Relaxed structures: CdSb2

In CdSb2, every Cd atom was replaced by Ag or In. Each began in the structure of CdSb2, and the atoms and the lattice relaxed within its symmetry.

CdSb2 (P-3m1), relaxed in PBEsol+D3 (GPAW):
{"group": "P-3m1", "cell": {"a": 4.104, "c": 5.37}, "sites": [["Cd", "1a", 0, 0, 0], ["Sb", "2d", "1/3", "2/3", 0.3354]]}

CdSb2 (P-3m1), relaxed in MS2 (GPAW):
{"group": "P-3m1", "cell": {"a": 4.113, "c": 5.461}, "sites": [["Cd", "1a", 0, 0, 0], ["Sb", "2d", "1/3", "2/3", 0.3356]]}

CdSb2 (P-3m1), relaxed in HSE06 (our DFT code):
{"group": "P-3m1", "cell": {"a": 4.184, "c": 5.573}, "sites": [["Cd", "1a", 0, 0, 0], ["Sb", "2d", "1/3", "2/3", 0.3452]]}

AgSb2 (P-3m1), relaxed in r2SCAN (our DFT code):
{"group": "P-3m1", "cell": {"a": 4.133, "c": 5.209}, "sites": [["Ag", "1a", 0, 0, 0], ["Sb", "2d", "1/3", "2/3", 0.3275]]}

AgSb2 (P-3m1), relaxed in PBEsol (our DFT code):
{"group": "P-3m1", "cell": {"a": 4.088, "c": 5.083}, "sites": [["Ag", "1a", 0, 0, 0], ["Sb", "2d", "1/3", "2/3", 0.3151]]}

AgSb2 (P-3m1), relaxed in PBEsol+D3 (GPAW):
{"group": "P-3m1", "cell": {"a": 4.034, "c": 5.063}, "sites": [["Ag", "1a", 0, 0, 0], ["Sb", "2d", "1/3", "2/3", 0.3159]]}

AgSb2 (P-3m1), relaxed in OFR2 (VASP):
{"group": "P-3m1", "cell": {"a": 4.093, "c": 5.117}, "sites": [["Ag", "1a", 0, 0, 0], ["Sb", "2d", "1/3", "2/3", 0.3211]]}

AgSb2 (P-3m1), relaxed in MS2 (GPAW):
{"group": "P-3m1", "cell": {"a": 4.07, "c": 5.082}, "sites": [["Ag", "1a", 0, 0, 0], ["Sb", "2d", "1/3", "2/3", 0.3153]]}

AgSb2 (P-3m1), relaxed in HSE06 (our DFT code):
{"group": "P-3m1", "cell": {"a": 4.093, "c": 5.31}, "sites": [["Ag", "1a", 0, 0, 0], ["Sb", "2d", "1/3", "2/3", 0.333]]}

InSb2 (P-3m1), relaxed in r2SCAN (our DFT code):
{"group": "P-3m1", "cell": {"a": 4.292, "c": 5.438}, "sites": [["In", "1a", 0, 0, 0], ["Sb", "2d", "1/3", "2/3", 0.3351]]}

InSb2 (P-3m1), relaxed in PBEsol (our DFT code):
{"group": "P-3m1", "cell": {"a": 4.244, "c": 5.406}, "sites": [["In", "1a", 0, 0, 0], ["Sb", "2d", "1/3", "2/3", 0.3348]]}

InSb2 (P-3m1), relaxed in PBEsol+D3 (GPAW):
{"group": "P-3m1", "cell": {"a": 4.213, "c": 5.334}, "sites": [["In", "1a", 0, 0, 0], ["Sb", "2d", "1/3", "2/3", 0.3327]]}

InSb2 (P-3m1), relaxed in OFR2 (VASP):
{"group": "P-3m1", "cell": {"a": 4.25, "c": 5.381}, "sites": [["In", "1a", 0, 0, 0], ["Sb", "2d", "1/3", "2/3", 0.3333]]}

InSb2 (P-3m1), relaxed in MS2 (GPAW):
{"group": "P-3m1", "cell": {"a": 4.226, "c": 5.357}, "sites": [["In", "1a", 0, 0, 0], ["Sb", "2d", "1/3", "2/3", 0.332]]}

InSb2 (P-3m1), relaxed in HSE06 (our DFT code):
{"group": "P-3m1", "cell": {"a": 4.233, "c": 5.582}, "sites": [["In", "1a", 0, 0, 0], ["Sb", "2d", "1/3", "2/3", 0.3421]]}

AgSb2 (P-3m1), held on the lattice of CdSb2, relaxed in r2SCAN (our DFT code):
{"group": "P-3m1", "cell": {"a": 4.188, "c": 5.573}, "sites": [["Ag", "1a", 0, 0, 0], ["Sb", "2d", "1/3", "2/3", 0.3397]]}

AgSb2 (P-3m1), held on the lattice of CdSb2, relaxed in PBEsol (our DFT code):
{"group": "P-3m1", "cell": {"a": 4.136, "c": 5.484}, "sites": [["Ag", "1a", 0, 0, 0], ["Sb", "2d", "1/3", "2/3", 0.3298]]}

AgSb2 (P-3m1), held on the lattice of CdSb2, relaxed in PBEsol+D3 (GPAW):
{"group": "P-3m1", "cell": {"a": 4.104, "c": 5.371}, "sites": [["Ag", "1a", 0, 0, 0], ["Sb", "2d", "1/3", "2/3", 0.3278]]}

AgSb2 (P-3m1), held on the lattice of CdSb2, relaxed in OFR2 (VASP):
{"group": "P-3m1", "cell": {"a": 4.146, "c": 5.495}, "sites": [["Ag", "1a", 0, 0, 0], ["Sb", "2d", "1/3", "2/3", 0.3346]]}

AgSb2 (P-3m1), held on the lattice of CdSb2, relaxed in MS2 (GPAW):
{"group": "P-3m1", "cell": {"a": 4.112, "c": 5.463}, "sites": [["Ag", "1a", 0, 0, 0], ["Sb", "2d", "1/3", "2/3", 0.3288]]}

AgSb2 (P-3m1), held on the lattice of CdSb2, relaxed in HSE06 (our DFT code):
{"group": "P-3m1", "cell": {"a": 4.186, "c": 5.569}, "sites": [["Ag", "1a", 0, 0, 0], ["Sb", "2d", "1/3", "2/3", 0.3438]]}
